Relaxed structures: In2Ga2P3As

In In2Ga2P3As, a fraction x of the Ga atoms was replaced by Al. Every composition used one cell of 8 atoms with 2 of these sites, and the atoms and the lattice relaxed.

In2Ga2P3As (Cmm2), relaxed in PBE (VASP):
{"group": "Cmm2", "cell": {"a": 8.15, "b": 8.178, "c": 5.823}, "sites": [["As", "2a", 0, 0, 0.2713], ["Ga", "4e", 0, 0.2553, 0.504], ["In", "4d", 0.2466, 0.5, 0.9953], ["P", "2b", 0, 0.5, 0.2703], ["P", "4c", 0.25, 0.25, 0.7299]]}

In2Ga2P3As (Cmm2), relaxed in PBE+D3(BJ)-ATM (our DFT code):
{"group": "Cmm2", "cell": {"a": 8.063, "b": 8.091, "c": 5.766}, "sites": [["As", "2a", 0, 0, 0.2715], ["Ga", "4e", 0, 0.255, 0.5039], ["In", "4d", 0.2463, 0.5, 0.9953], ["P", "2b", 0, 0.5, 0.2711], ["P", "4c", 0.25, 0.25, 0.7294]]}

In2AlGaP3As (Cm), relaxed in PBE (VASP):
{"group": "Cm", "cell": {"a": 8.177, "b": 8.148, "c": 5.808, "beta": 90.01}, "sites": [["Al", "2a", 0.2558, 0, 0.4953], ["As", "2a", 0.0012, 0, 0.7273], ["Ga", "2a", 0.2448, 0.5, 0.4966], ["In", "4b", 0.4997, 0.2468, 0.0046], ["P", "2a", 0.4992, 0, 0.729], ["P", "4b", 0.2498, 0.2493, 0.2713]]}

In2AlGaP3As (Cm), relaxed in PBE+D3(BJ)-ATM (our DFT code):
{"group": "Cm", "cell": {"a": 8.094, "b": 8.065, "c": 5.75, "beta": 90.01}, "sites": [["Al", "2a", 0.2556, 0, 0.4953], ["As", "2a", 0.0013, 0, 0.727], ["Ga", "2a", 0.2451, 0.5, 0.4967], ["In", "4b", 0.4996, 0.2466, 0.0046], ["P", "2a", 0.4994, 0, 0.7284], ["P", "4b", 0.2497, 0.2495, 0.2717]]}

In2Al2P3As (Cmm2), relaxed in PBE (VASP):
{"group": "Cmm2", "cell": {"a": 8.149, "b": 8.18, "c": 5.789}, "sites": [["Al", "4e", 0, 0.2557, 0.5041], ["As", "2a", 0, 0, 0.2744], ["In", "4d", 0.2471, 0.5, 0.9954], ["P", "2b", 0, 0.5, 0.2719], ["P", "4c", 0.25, 0.25, 0.7274]]}

In2Al2P3As (Cmm2), relaxed in PBE+D3(BJ)-ATM (our DFT code):
{"group": "Cmm2", "cell": {"a": 8.07, "b": 8.101, "c": 5.729}, "sites": [["Al", "4e", 0, 0.2555, 0.504], ["As", "2a", 0, 0, 0.2748], ["In", "4d", 0.247, 0.5, 0.9954], ["P", "2b", 0, 0.5, 0.2721], ["P", "4c", 0.25, 0.25, 0.7271]]}
